KFeCrF6 (Imma)

The starting structure is that of CsNiAlF6 (Imma), with Ni replaced by Cr, Al replaced by Fe, and Cs replaced by K.

Method
VASP relaxed the atoms and the lattice in PBE+U, with PBE PAW potentials (F, K_sv, Cr_pv, Fe_pv), a 520 eV cutoff, Gaussian smearing of 0.05 eV, U = 3.7 eV on Cr d, U = 5.3 eV on Fe d and 4×4×4 k-points along the computed cell's own vectors. r2SCAN was run once at that geometry, with no U, from the same starting spins. Its potential for Cr has the 3p shell in the core. The spins are collinear and spin–orbit coupling is left out, so no moment has an orbital part. An atom's moment is the part within a sphere round it, so the atoms' moments needn't add up to the cell's. In a test, such moments on V to Ni lay typically 0.2 to 0.4 μB from measured ordered moments. In a test, a search of spin orders like the one below ended with antiparallel spins for three in four known antiferromagnets, and with parallel ones for seven in eight ferromagnets.

Computing times, on virtual CPUs of a shared Intel Xeon server
Method | k-points | Work | Runs | Total CPU time
PBE+U (VASP) | 4×4×4 | 1 cell of 18 atoms, relaxed | 7 | 10 h
r2SCAN (VASP) | 4×4×4 | 1 cell of 18 atoms, fixed geometry | 1 | 2.8 h
A total includes any relaxation, mostly from another method's geometry, and further runs for band edges, spin states, other properties or references, whose cells and meshes can differ.

A machine-learned potential finds that the relaxed structure, once disturbed, distorts and gains about 6 meV per atom or more. The PBE+U formation energy is against the pure elements, each relaxed by the same method but with no U on Cr or Fe. It includes the fitted corrections of Wang et al. (2021) that the Materials Project uses: −0.462 eV for each F, −1.999 eV for each Cr and −2.256 eV for each Fe. In a test on known compounds, such values lay typically 0.05 eV per atom from measured enthalpies, and over 0.18 in one case of ten. It doesn't show whether the crystal is stable against other compounds.

Results
Property | Method and value
Net spin moment of the 18-atom cell | PBE+U gives 0.00 μB, r2SCAN gives 0.00 μB
Formation energy | PBE+U gives −2.936 eV/atom
Volume | PBE+U gives 15.97 Å³ per atom

In PBE+U the state given has antiparallel spins that cancel, and a gap at the computed k-points. Its spins started with sizes of 4 μB on Cr and 5 μB on Fe. The crystal was first relaxed from a start with parallel spins, and two other patterns of signs were then tried at that geometry. The lower lay 6 meV per atom of Cr or Fe below the first state, so it was relaxed in its turn and is the one given. The first had parallel spins, with a net moment of 14.00 μB for this cell. So small a difference leaves the true order open. The relaxation kept the symmetry of the atoms and their starting spins. Any distortions of under 0.02 Å were then averaged out.

Structure
The crystal is orthorhombic (Imma). Its 18-atom cell in fractional coordinates:
a, b, c = 7.431, 7.431, 7.431 Å; α, β, γ = 121.82°, 119.33°, 89.02°
F 0.0864 0.8364 0.25
F 0.6983 0.4483 0.25
F 0.0869 0.8171 0.6566
F 0.6605 0.4303 0.8434
F 0.6605 0.8171 0.2302
F 0.0869 0.4303 0.2698
F 0.9136 0.1636 0.75
F 0.3017 0.5517 0.75
F 0.9131 0.1829 0.3434
F 0.3395 0.5697 0.1566
F 0.3395 0.1829 0.7698
F 0.9131 0.5697 0.7302
K 0.6481 0.8981 0.75
K 0.3519 0.1019 0.25
Cr 0.5 0.5 0
Cr 0 0.5 0.5
Fe 0 0.5 0
Fe 0 0 0.5

Spin moments in μB, in the same order of atoms:
PBE+U: 0.00 0.00 −0.02 0.02 −0.01 0.01 0.00 0.00 −0.02 0.02 −0.01 0.01 0.00 0.00 2.91 −2.91 3.78 −3.78
r2SCAN: 0.00 0.00 −0.04 0.04 −0.02 0.02 0.00 0.00 −0.04 0.04 −0.02 0.02 0.00 0.00 2.89 −2.89 3.73 −3.73